Relaxed structures: CuO

The crystal structure of CuO was changed from I4/mmm to wurtzite or P4/nmm. The composition was held, and the atoms and the lattice relaxed within each structure's symmetry.

CuO (Fm-3m), unstable to distortion according to a learned potential, relaxed in rev-vdW-DF2 (VASP):
{"group": "Fm-3m", "cell": {"a": 4.215}, "sites": [["Cu", "4b", 0, 0, 0.5], ["O", "4a", 0, 0, 0]]}
